Trigonal Fe5Co4Ni from first principles

The starting structure is that of CoFe (Pm-3m), with 1/5 of the Co replaced by Ni in one ordered arrangement.

The geometry is from PBEsol (VASP, 450 eV cutoff) under symmetry constraints. Single-point runs followed with rSCAN (VASP). Values from the machine-learned potential MACE-MPA-0 follow a separate relaxation.

Computing times, on virtual CPUs of a shared server
Method | k-points | One run
PBEsol (VASP) | 9×9×9 | 3.4 min on 8 CPUs
rSCAN (VASP) | 9×9×9 | 8.3 min on 12 CPUs
MACE-MPA-0 | n/a | under 1 s on 1 CPU
One run is the wall time to compute the 10-atom cell from scratch, at fixed geometry with those k-points, plus any analysis of its bands, orbitals and charges, which differs between methods.

The density of states is a broadened average over interpolated bands, and can be 20% or more from the value at the Fermi level itself. The spins were started parallel, and another order may lie lower. The k-mesh alone can make changes of about 3% in the density of states, so its trend here is hardly resolved. A review of the runs doubts the density of states, as the average over energy may be far from the value at the Fermi level itself, and can even change the other way.

data_Fe5Co4Ni
_symmetry_space_group_name_H-M 'R-3m'
_symmetry_Int_Tables_number 166
_cell_length_a 3.958
_cell_length_b 3.958
_cell_length_c 24.217
_cell_angle_alpha 90
_cell_angle_beta 90
_cell_angle_gamma 120
loop_
_atom_site_label
_atom_site_fract_x
_atom_site_fract_y
_atom_site_fract_z
Fe1 0 0 0.2992
Fe2 0 0 0.1006
Fe3 0 0 0.5
Co1 0 0 0.2003
Co2 0 0 0.3991
Ni1 0 0 0

Property | PBEsol | MACE-MPA-0 | rSCAN
Formation energy (eV/atom) | 0.004 | −0.032 | n/a
Spin moment per atom (μB) | 2.10 | n/a | 2.27
Volume per atom (Å³) | 10.95 | 11.68 | n/a
Bulk modulus (GPa) | n/a | 199 | n/a
Density of states at E_F (states/eV per atom) | 1.02 | n/a | 0.80

It has no band gap in PBEsol, and the states at the Fermi level are mainly Fe d and Co d. Local-orbital LDA in the program CP2K has no result, as it didn't converge within the allowed steps.

A sample of this composition has been made, with a cell that fits Im-3m (Pikula et al., 2011).

At 0 K, MACE-MPA-0 finds no imaginary vibration in a supercell of 40 atoms.